Relaxed structures: CdZn2S2Te

In CdZn2S2Te, every Cd atom was replaced by Mg or Hg. Each began in the structure of CdZn2S2Te, and the atoms and the lattice relaxed within its symmetry.

CdZn2S2Te (P3m1), relaxed in r2SCAN (our DFT code):
{"group": "P3m1", "cell": {"a": 4.103, "c": 10.059}, "sites": [["Cd", "1b", "1/3", "2/3", 0.3325], ["S", "1b", "1/3", "2/3", 0.0791], ["S", "1c", "2/3", "1/3", 0.421], ["Te", "1a", 0, 0, 0.7521], ["Zn", "1a", 0, 0, 0.0142], ["Zn", "1c", "2/3", "1/3", 0.6511]]}

CdZn2S2Te (P3m1), relaxed in LDA (CP2K):
{"group": "P3m1", "cell": {"a": 4.044, "c": 9.923}, "sites": [["Cd", "1b", "1/3", "2/3", 0.3315], ["S", "1b", "1/3", "2/3", 0.0778], ["S", "1c", "2/3", "1/3", 0.4215], ["Te", "1a", 0, 0, 0.7528], ["Zn", "1a", 0, 0, 0.0151], ["Zn", "1c", "2/3", "1/3", 0.6514]]}

MgZn2S2Te (P3m1), relaxed in r2SCAN (our DFT code):
{"group": "P3m1", "cell": {"a": 4.06, "c": 9.894}, "sites": [["Mg", "1b", "1/3", "2/3", 0.3355], ["S", "1b", "1/3", "2/3", 0.0869], ["S", "1c", "2/3", "1/3", 0.4109], ["Te", "1a", 0, 0, 0.7521], ["Zn", "1a", 0, 0, 0.0187], ["Zn", "1c", "2/3", "1/3", 0.646]]}

MgZn2S2Te (P3m1), relaxed in LDA (CP2K):
{"group": "P3m1", "cell": {"a": 4.016, "c": 9.775}, "sites": [["Mg", "1b", "1/3", "2/3", 0.3351], ["S", "1b", "1/3", "2/3", 0.0836], ["S", "1c", "2/3", "1/3", 0.4128], ["Te", "1a", 0, 0, 0.7525], ["Zn", "1a", 0, 0, 0.0187], ["Zn", "1c", "2/3", "1/3", 0.6472]]}

HgZn2S2Te (P3m1), relaxed in r2SCAN (our DFT code):
{"group": "P3m1", "cell": {"a": 4.113, "c": 10.089}, "sites": [["Hg", "1b", "1/3", "2/3", 0.3305], ["S", "1b", "1/3", "2/3", 0.077], ["S", "1c", "2/3", "1/3", 0.4238], ["Te", "1a", 0, 0, 0.7524], ["Zn", "1a", 0, 0, 0.0139], ["Zn", "1c", "2/3", "1/3", 0.6525]]}

HgZn2S2Te (P3m1), relaxed in LDA (CP2K):
{"group": "P3m1", "cell": {"a": 4.049, "c": 9.94}, "sites": [["Hg", "1b", "1/3", "2/3", 0.3302], ["S", "1b", "1/3", "2/3", 0.0766], ["S", "1c", "2/3", "1/3", 0.4229], ["Te", "1a", 0, 0, 0.753], ["Zn", "1a", 0, 0, 0.0156], ["Zn", "1c", "2/3", "1/3", 0.6516]]}

MgZn2S2Te (P3m1), held on the lattice of CdZn2S2Te, relaxed in r2SCAN (our DFT code):
{"group": "P3m1", "cell": {"a": 4.104, "c": 10.059}, "sites": [["Mg", "1b", "1/3", "2/3", 0.3353], ["S", "1b", "1/3", "2/3", 0.0873], ["S", "1c", "2/3", "1/3", 0.4123], ["Te", "1a", 0, 0, 0.7515], ["Zn", "1a", 0, 0, 0.0174], ["Zn", "1c", "2/3", "1/3", 0.6462]]}

MgZn2S2Te (P3m1), held on the lattice of CdZn2S2Te, relaxed in LDA (CP2K):
{"group": "P3m1", "cell": {"a": 4.044, "c": 9.924}, "sites": [["Mg", "1b", "1/3", "2/3", 0.3344], ["S", "1b", "1/3", "2/3", 0.0839], ["S", "1c", "2/3", "1/3", 0.4145], ["Te", "1a", 0, 0, 0.7524], ["Zn", "1a", 0, 0, 0.0174], ["Zn", "1c", "2/3", "1/3", 0.6474]]}
